Relaxed structures: InGaN2

In InGaN2, every Ga atom was replaced by B, Al or Sc. Each began in the structure of InGaN2, and the atoms and the lattice relaxed within its symmetry.

InBN2 (Cm), unstable to distortion according to a learned potential, relaxed in PBEsol:
{"group": "Cm", "cell": {"a": 11.078, "b": 2.963, "c": 5.471, "beta": 116.15}, "sites": [["B", "2a", 0.0039, 0, 0.3608], ["B", "2a", 0.2447, 0.5, 0.4046], ["In", "2a", 0.2584, 0, 0.9263], ["In", "2a", 0.4896, 0, 0.8309], ["N", "2a", 0.0568, 0, 0.6618], ["N", "2a", 0.0673, 0.5, 0.2688], ["N", "2a", 0.283, 0, 0.5578], ["N", "2a", 0.3363, 0.5, 0.2291]]}

InScN2 (Cm), relaxed in PBEsol:
{"group": "Cm", "cell": {"a": 12.41, "b": 3.543, "c": 6.107, "beta": 118.75}, "sites": [["In", "2a", 0.0012, 0.5, 0.8371], ["In", "2a", 0.2473, 0.5, 0.4175], ["N", "2a", 0.1852, 0, 0.5247], ["N", "2a", 0.2016, 0.5, 0.0293], ["N", "2a", 0.4383, 0, 0.1106], ["N", "2a", 0.4472, 0.5, 0.6087], ["Sc", "2a", 0.2463, 0, 0.9105], ["Sc", "2a", 0.4928, 0.5, 0.3216]]}

InScN2 (Cm), held on the lattice of InGaN2, relaxed in PBEsol:
{"group": "Cm", "cell": {"a": 12.332, "b": 3.347, "c": 5.84, "beta": 117.82}, "sites": [["In", "2a", 0.2482, 0, 0.9217], ["In", "2a", 0.4938, 0, 0.8316], ["N", "2a", 0.0561, 0, 0.7161], ["N", "2a", 0.0651, 0.5, 0.2333], ["N", "2a", 0.3013, 0, 0.6314], ["N", "2a", 0.3188, 0.5, 0.1576], ["Sc", "2a", 0.0053, 0, 0.334], ["Sc", "2a", 0.2514, 0.5, 0.4143]]}
